Relaxed structures: SrMgS2O8

In SrMgS2O8, every Mg atom was replaced by Ca, Cd or Hg. Each began in the structure of SrMgS2O8, and the atoms and the lattice relaxed within its symmetry.

SrMgS2O8 (R-3), relaxed in PBEsol (VASP):
{"group": "R-3", "cell": {"a": 4.783, "c": 21.207}, "sites": [["Mg", "3b", 0, 0, 0.5], ["O", "6c", 0, 0, 0.3173], ["O", "18f", 0.0099, 0.7099, 0.2257], ["S", "6c", 0, 0, 0.247], ["Sr", "3a", 0, 0, 0]]}

SrCaS2O8 (R-3), relaxed in PBEsol (VASP):
{"group": "R-3", "cell": {"a": 4.944, "c": 21.689}, "sites": [["Ca", "3b", 0, 0, 0.5], ["O", "6c", 0, 0, 0.3232], ["O", "18f", 0.0275, 0.7299, 0.7673], ["S", "6c", 0, 0, 0.2547], ["Sr", "3a", 0, 0, 0]]}

SrCdS2O8 (R-3), relaxed in PBEsol (VASP):
{"group": "R-3", "cell": {"a": 4.901, "c": 21.577}, "sites": [["Cd", "3b", 0, 0, 0.5], ["O", "6c", 0, 0, 0.3216], ["O", "18f", 0.0221, 0.7232, 0.7689], ["S", "6c", 0, 0, 0.2527], ["Sr", "3a", 0, 0, 0]]}

SrHgS2O8 (R-3), relaxed in PBEsol (VASP):
{"group": "R-3", "cell": {"a": 4.942, "c": 21.668}, "sites": [["Hg", "3b", 0, 0, 0.5], ["O", "6c", 0, 0, 0.3228], ["O", "18f", 0.0318, 0.3981, 0.434], ["S", "6c", 0, 0, 0.2542], ["Sr", "3a", 0, 0, 0]]}

SrCdS2O8 (R-3), held on the lattice of SrMgS2O8, relaxed in r2SCAN (VASP):
{"group": "R-3", "cell": {"a": 4.787, "c": 21.196}, "sites": [["Cd", "3b", 0, 0, 0.5], ["O", "6c", 0, 0, 0.3229], ["O", "18f", 0.0275, 0.6363, 0.4353], ["S", "6c", 0, 0, 0.2533], ["Sr", "3a", 0, 0, 0]]}

SrCdS2O8 (R-3), held on the lattice of SrMgS2O8, relaxed in PBEsol (VASP):
{"group": "R-3", "cell": {"a": 4.783, "c": 21.207}, "sites": [["Cd", "3b", 0, 0, 0.5], ["O", "6c", 0, 0, 0.3234], ["O", "18f", 0.025, 0.6363, 0.4352], ["S", "6c", 0, 0, 0.2534], ["Sr", "3a", 0, 0, 0]]}
